Relaxed structures: YMn2Ge2

One point defect at a time was put into YMn2Ge2: Y-on-Mn antisite; Ge interstitial; Y interstitial. The perfect cell has 25 atoms. Its lattice was held, and the atoms relaxed.

YMn2Ge2 (I4/mmm), spin-polarized, relaxed in r2SCAN:
{"group": "I4/mmm", "cell": {"a": 4.082, "c": 10.976}, "sites": [["Ge", "4e", 0, 0, 0.3873], ["Mn", "4d", 0, 0.5, 0.25], ["Y", "2a", 0, 0, 0]]}

A neutral Y-on-Mn antisite in YMn2Ge2 (I4/mmm), 25-atom cell, spin-polarized, relaxed in r2SCAN:
{"group": "I-4", "cell": {"a": 9.127, "c": 10.976}, "sites": [["Ge", "4e", 0, 0, 0.3878], ["Ge", "8g", 0.0997, 0.7012, 0.8779], ["Ge", "8g", 0.1052, 0.7134, 0.1005], ["Mn", "2d", 0, 0.5, 0.75], ["Mn", "8g", 0.1002, 0.1974, 0.253], ["Mn", "8g", 0.1035, 0.1953, 0.7491], ["Y", "2a", 0, 0, 0], ["Y", "2c", 0, 0.5, 0.25], ["Y", "8g", 0.097, 0.6997, 0.5066]]}

A neutral Y-on-Mn antisite in YMn2Ge2 (I4/mmm), 25-atom cell, spin-polarized, relaxed in PBEsol:
{"group": "I-4", "cell": {"a": 8.687, "c": 10.669}, "sites": [["Ge", "4e", 0, 0, 0.3834], ["Ge", "8g", 0.0991, 0.7033, 0.8741], ["Ge", "8g", 0.1078, 0.7183, 0.1048], ["Mn", "2d", 0, 0.5, 0.75], ["Mn", "8g", 0.0983, 0.1963, 0.2539], ["Mn", "8g", 0.1039, 0.1965, 0.747], ["Y", "2a", 0, 0, 0], ["Y", "2c", 0, 0.5, 0.25], ["Y", "8g", 0.0959, 0.6999, 0.5062]]}

A neutral Ge interstitial in YMn2Ge2 (I4/mmm), 25-atom cell, spin-polarized, relaxed in r2SCAN:
{"group": "I4", "cell": {"a": 9.127, "c": 10.976}, "sites": [["Ge", "2a", 0, 0, 0.2065], ["Ge", "2a", 0, 0, 0.4363], ["Ge", "2a", 0, 0, 0.9794], ["Ge", "8c", 0.0936, 0.6997, 0.7194], ["Ge", "8c", 0.0974, 0.6988, 0.4933], ["Mn", "4b", 0, 0.5, 0.3579], ["Mn", "8c", 0.1026, 0.2103, 0.3457], ["Mn", "8c", 0.1063, 0.2065, 0.8614], ["Y", "2a", 0, 0, 0.6692], ["Y", "8c", 0.104, 0.701, 0.1033]]}

A neutral Ge interstitial in YMn2Ge2 (I4/mmm), 25-atom cell, spin-polarized, relaxed in PBEsol:
{"group": "I4", "cell": {"a": 8.687, "c": 10.669}, "sites": [["Ge", "2a", 0, 0, 0.2111], ["Ge", "2a", 0, 0, 0.4405], ["Ge", "2a", 0, 0, 0.9759], ["Ge", "8c", 0.0929, 0.6966, 0.7228], ["Ge", "8c", 0.0964, 0.6975, 0.4879], ["Mn", "4b", 0, 0.5, 0.3556], ["Mn", "8c", 0.1058, 0.2108, 0.3482], ["Mn", "8c", 0.107, 0.207, 0.8572], ["Y", "2a", 0, 0, 0.6757], ["Y", "8c", 0.1029, 0.7023, 0.1053]]}

A neutral Y interstitial in YMn2Ge2 (I4/mmm), 25-atom cell, spin-polarized, relaxed in r2SCAN:
{"group": "I4/m", "cell": {"a": 9.127, "c": 10.976}, "sites": [["Ge", "4e", 0, 0, 0.3846], ["Ge", "16i", 0.0942, 0.6984, 0.1143], ["Mn", "4d", 0, 0.5, 0.25], ["Mn", "16i", 0.1055, 0.2077, 0.2613], ["Y", "4e", 0, 0, 0.1126], ["Y", "8h", 0.1077, 0.6985, 0.5]]}

A neutral Y interstitial in YMn2Ge2 (I4/mmm), 25-atom cell, spin-polarized, relaxed in PBEsol:
{"group": "I4/m", "cell": {"a": 8.687, "c": 10.669}, "sites": [["Ge", "4e", 0, 0, 0.3804], ["Ge", "16i", 0.094, 0.6948, 0.1183], ["Mn", "4d", 0, 0.5, 0.25], ["Mn", "16i", 0.107, 0.2093, 0.2567], ["Y", "4e", 0, 0, 0.1126], ["Y", "8h", 0.1055, 0.7008, 0.5]]}
